Relaxed structures: BaMnO3

Biaxial strain was applied to BaMnO3 in the (11-20) plane. Positive strain is tensile. Indices refer to the conventional cell of the ordered crystal (P63/mmc). The atoms and the rest of the lattice relaxed, so that the only stress is the imposed one.

BaMnO3 (P63/mmc), -3% biaxial strain in the (11-20) plane, spin-polarized, not the ground state, relaxed in PBEsol (Quantum ESPRESSO):
{"group": "Cmcm", "cell": {"a": 5.734, "b": 9.435, "c": 8.908}, "sites": [["Ba", "4a", 0, 0, 0], ["Ba", "4c", 0, 0.3314, 0.25], ["Mn", "8f", 0, 0.3322, 0.6119], ["O", "4b", 0, 0.5, 0], ["O", "4c", 0, 0.1807, 0.75], ["O", "8d", 0.25, 0.25, 0], ["O", "8g", 0.2162, 0.4078, 0.75]]}

BaMnO3 (P63/mmc), -1.5% biaxial strain in the (11-20) plane, spin-polarized, not the ground state, relaxed in PBEsol (Quantum ESPRESSO):
{"group": "Cmcm", "cell": {"a": 5.673, "b": 9.581, "c": 9.046}, "sites": [["Ba", "4a", 0, 0, 0], ["Ba", "4c", 0, 0.3324, 0.25], ["Mn", "8f", 0, 0.3328, 0.6123], ["O", "4b", 0, 0.5, 0], ["O", "4c", 0, 0.184, 0.75], ["O", "8d", 0.25, 0.25, 0], ["O", "8g", 0.2178, 0.4071, 0.75]]}

BaMnO3 (P63/mmc), +1.5% biaxial strain in the (11-20) plane, spin-polarized, not the ground state, relaxed in PBEsol (Quantum ESPRESSO):
{"group": "Cmcm", "cell": {"a": 5.565, "b": 9.873, "c": 9.321}, "sites": [["Ba", "4a", 0, 0, 0], ["Ba", "4c", 0, 0.3341, 0.75], ["Mn", "8f", 0, 0.3336, 0.1133], ["O", "4b", 0, 0.5, 0], ["O", "4c", 0, 0.1902, 0.25], ["O", "8d", 0.25, 0.25, 0], ["O", "8g", 0.2203, 0.4055, 0.25]]}

BaMnO3 (P63/mmc), +3% biaxial strain in the (11-20) plane, spin-polarized, not the ground state, relaxed in PBEsol (Quantum ESPRESSO):
{"group": "Cmcm", "cell": {"a": 5.519, "b": 10.019, "c": 9.459}, "sites": [["Ba", "4a", 0, 0, 0], ["Ba", "4c", 0, 0.3347, 0.75], ["Mn", "8f", 0, 0.3337, 0.1138], ["O", "4b", 0, 0.5, 0], ["O", "4c", 0, 0.1929, 0.25], ["O", "8d", 0.25, 0.25, 0], ["O", "8g", 0.2213, 0.4045, 0.25]]}

BaMnO3 (P63/mmc), +3% biaxial strain in the (11-20) plane, other dimensions held, spin-polarized, not the ground state, relaxed in PBEsol (Quantum ESPRESSO):
{"group": "Cmcm", "cell": {"a": 5.616, "b": 10.019, "c": 9.459}, "sites": [["Ba", "4a", 0, 0, 0], ["Ba", "4c", 0, 0.334, 0.75], ["Mn", "8f", 0, 0.3336, 0.1137], ["O", "4b", 0, 0.5, 0], ["O", "4c", 0, 0.1925, 0.25], ["O", "8d", 0.25, 0.25, 0], ["O", "8g", 0.2178, 0.4043, 0.25]]}
